Zn4OTeS2 (P-42m)

Zn4OTeS2 was derived from Zn4OS3 (P-43m) by replacing 33.3% of the S by Te in an ordered pattern.

r2SCAN: meta-GGA DFT (our DFT code), gave the structure
HSE06: hybrid DFT (VASP), at the r2SCAN geometry
PBEsol: plane-wave DFT (VASP), relaxed for itself
SevenNet-0: machine-learned potential, relaxed for itself

Computing times, on virtual CPUs of a shared Intel Xeon server
Method | k-points | One run
r2SCAN (our DFT code) | 7×7×7 | 2.1 min on 1 CPU
r2SCAN (GPAW) | 7×7×7 | not given
PBEsol (VASP) | 7×7×7 | not given
MS2 (VASP) | 7×7×7 | not given
OFR2 (VASP) | 7×7×7 | not given
HSE06 (VASP) | 6×6×6 | not given
DD-PBE0 (VASP) | 4×4×4 | not given
SevenNet-0 | n/a | under 1 s on 1 CPU
One run is the wall time to compute the 8-atom cell from scratch, at fixed geometry with those k-points, plus any analysis of its bands, orbitals and charges, which differs between methods. HSE06 (VASP) takes its exact exchange from every second k-point along each axis. One run of DD-PBE0 (VASP) leaves out the run for its permittivity.

Spin-orbit coupling is left out of the properties listed below, though the crystal holds Te. The formation energy's elemental references include the S8 molecule.

data_Zn4OTeS2
_symmetry_space_group_name_H-M 'P-42m'
_symmetry_Int_Tables_number 111
_cell_length_a 5.342
_cell_length_b 5.342
_cell_length_c 5.41
_cell_angle_alpha 90
_cell_angle_beta 90
_cell_angle_gamma 90
loop_
_atom_site_label
_atom_site_fract_x
_atom_site_fract_y
_atom_site_fract_z
O1 0 0 0
Te1 0.5 0.5 0
S1 0 0.5 0.5
Zn1 0.2118 0.2118 0.7587

Zn has 1 O at 2.07, 2 S at 2.37 and 1 Te at 2.54 Å.

At 0 K, SevenNet-0 finds no imaginary vibration in a supercell of 64 atoms. Its r2SCAN energy of mixing from Zn4OS3 and Zn4OTe3 in the P-43m structure is +49 meV/atom.

Property | Method and value
Band gap (eV) | r2SCAN gives 0.41, HSE06 gives 0.97, PBEsol gives 0.00
Formation energy (eV/atom) | r2SCAN gives −0.875, PBEsol gives −0.724, SevenNet-0 gives −0.734
Volume per atom (Å³) | r2SCAN gives 19.30, PBEsol gives 19.04, SevenNet-0 gives 20.17
Bulk modulus (GPa) | SevenNet-0 gives 64
Harmonic-mean electron mass (m_e) | r2SCAN gives 0.129

In r2SCAN the gap is direct; the valence edge is mainly Te p and S p. The cohesive energies that follow leave out zero-point motion and spin-orbit coupling. Auxiliary-field quantum Monte Carlo (AFQMC, in our DFT code with VASP) gives a cohesive energy of 2.98 ± 0.10 eV/atom at the r2SCAN geometry, while PBEsol gives 3.12, r2SCAN gives 2.97, Hartree-Fock gives 1.71 and the RPA on Hartree-Fock's orbitals gives 2.70.